Relaxed structures: Sr2RuZnO6

In Sr2RuZnO6, every Sr atom was replaced by Ca or Ba. Each began in the structure of Sr2RuZnO6, and the atoms and the lattice relaxed within its symmetry.

Sr2RuZnO6 (I4/m), spin-polarized, relaxed in r2SCAN:
{"group": "I4/m", "cell": {"a": 5.521, "c": 8.013}, "sites": [["O", "4e", 0, 0, 0.2597], ["O", "8h", 0.201, 0.7189, 0.5], ["Ru", "2b", 0, 0, 0.5], ["Sr", "4d", 0, 0.5, 0.25], ["Zn", "2a", 0, 0, 0]]}

Sr2RuZnO6 (I4/m), spin-polarized, relaxed in PBEsol:
{"group": "I4/m", "cell": {"a": 5.492, "c": 7.989}, "sites": [["O", "4e", 0, 0, 0.2596], ["O", "8h", 0.1967, 0.7141, 0.5], ["Ru", "2b", 0, 0, 0.5], ["Sr", "4d", 0, 0.5, 0.25], ["Zn", "2a", 0, 0, 0]]}

Sr2RuZnO6 (I4/m), spin-polarized, relaxed in r2SCAN+D3(BJ)-ATM:
{"group": "I4/m", "cell": {"a": 5.507, "c": 7.999}, "sites": [["O", "4e", 0, 0, 0.2595], ["O", "8h", 0.2008, 0.7183, 0.5], ["Ru", "2b", 0, 0, 0.5], ["Sr", "4d", 0, 0.5, 0.25], ["Zn", "2a", 0, 0, 0]]}

Sr2RuZnO6 (I4/m), spin-polarized, relaxed in HISS:
{"group": "I4/m", "cell": {"a": 5.445, "c": 8.099}, "sites": [["O", "4e", 0, 0, 0.261], ["O", "8h", 0.1931, 0.7196, 0.5], ["Ru", "2b", 0, 0, 0.5], ["Sr", "4d", 0, 0.5, 0.25], ["Zn", "2a", 0, 0, 0]]}

Sr2RuZnO6 (I4/m), spin-polarized, relaxed in HSE06:
{"group": "I4/m", "cell": {"a": 5.469, "c": 8.153}, "sites": [["O", "4e", 0, 0, 0.2608], ["O", "8h", 0.1908, 0.716, 0.5], ["Ru", "2b", 0, 0, 0.5], ["Sr", "4d", 0, 0.5, 0.25], ["Zn", "2a", 0, 0, 0]]}

Ca2RuZnO6 (I4/m), spin-polarized, unstable to distortion according to a learned potential, relaxed in PBEsol:
{"group": "I4/m", "cell": {"a": 5.339, "c": 7.92}, "sites": [["Ca", "4d", 0, 0.5, 0.25], ["O", "4e", 0, 0, 0.2571], ["O", "8h", 0.1688, 0.6873, 0.5], ["Ru", "2b", 0, 0, 0.5], ["Zn", "2a", 0, 0, 0]]}

Ca2RuZnO6 (I4/m), spin-polarized, unstable to distortion according to a learned potential, relaxed in r2SCAN+D3(BJ)-ATM:
{"group": "I4/m", "cell": {"a": 5.318, "c": 7.996}, "sites": [["Ca", "4d", 0, 0.5, 0.25], ["O", "4e", 0, 0, 0.257], ["O", "8h", 0.1684, 0.6869, 0.5], ["Ru", "2b", 0, 0, 0.5], ["Zn", "2a", 0, 0, 0]]}

Ca2RuZnO6 (I4/m), spin-polarized, unstable to distortion according to a learned potential, relaxed in HSE06:
{"group": "I4/m", "cell": {"a": 5.329, "c": 8.026}, "sites": [["Ca", "4d", 0, 0.5, 0.25], ["O", "4e", 0, 0, 0.2584], ["O", "8h", 0.1657, 0.6913, 0.5], ["Ru", "2b", 0, 0, 0.5], ["Zn", "2a", 0, 0, 0]]}

Ba2RuZnO6 (Fm-3m), spin-polarized, not the ground state, relaxed in PBEsol:
{"group": "Fm-3m", "cell": {"a": 8.012}, "sites": [["Ba", "8c", 0.25, 0.25, 0.25], ["O", "24e", 0, 0, 0.2604], ["Ru", "4b", 0, 0, 0.5], ["Zn", "4a", 0, 0, 0]]}

Ba2RuZnO6 (Fm-3m), spin-polarized, not the ground state, relaxed in r2SCAN+D3(BJ)-ATM:
{"group": "Fm-3m", "cell": {"a": 8.049}, "sites": [["Ba", "8c", 0.25, 0.25, 0.25], ["O", "24e", 0, 0, 0.2608], ["Ru", "4b", 0, 0, 0.5], ["Zn", "4a", 0, 0, 0]]}

Ba2RuZnO6 (I4/mmm), held on the lattice of Sr2RuZnO6, spin-polarized, relaxed in r2SCAN:
{"group": "I4/mmm", "cell": {"a": 5.521, "c": 8.015}, "sites": [["Ba", "4d", 0, 0.5, 0.25], ["O", "4e", 0, 0, 0.2611], ["O", "8h", 0.2426, 0.2426, 0.5], ["Ru", "2b", 0, 0, 0.5], ["Zn", "2a", 0, 0, 0]]}

Ba2RuZnO6 (I4/mmm), held on the lattice of Sr2RuZnO6, spin-polarized, relaxed in PBEsol:
{"group": "I4/mmm", "cell": {"a": 5.492, "c": 7.989}, "sites": [["Ba", "4d", 0, 0.5, 0.25], ["O", "4e", 0, 0, 0.261], ["O", "8h", 0.2432, 0.2432, 0.5], ["Ru", "2b", 0, 0, 0.5], ["Zn", "2a", 0, 0, 0]]}

Ba2RuZnO6 (I4/mmm), held on the lattice of Sr2RuZnO6, spin-polarized, relaxed in r2SCAN+D3(BJ)-ATM:
{"group": "I4/mmm", "cell": {"a": 5.507, "c": 7.998}, "sites": [["Ba", "4d", 0, 0.5, 0.25], ["O", "4e", 0, 0, 0.2609], ["O", "8h", 0.2428, 0.2428, 0.5], ["Ru", "2b", 0, 0, 0.5], ["Zn", "2a", 0, 0, 0]]}

Ba2RuZnO6 (I4/mmm), held on the lattice of Sr2RuZnO6, spin-polarized, relaxed in HSE06:
{"group": "I4/mmm", "cell": {"a": 5.469, "c": 8.151}, "sites": [["Ba", "4d", 0, 0.5, 0.25], ["O", "4e", 0, 0, 0.2625], ["O", "8h", 0.2399, 0.2399, 0.5], ["Ru", "2b", 0, 0, 0.5], ["Zn", "2a", 0, 0, 0]]}
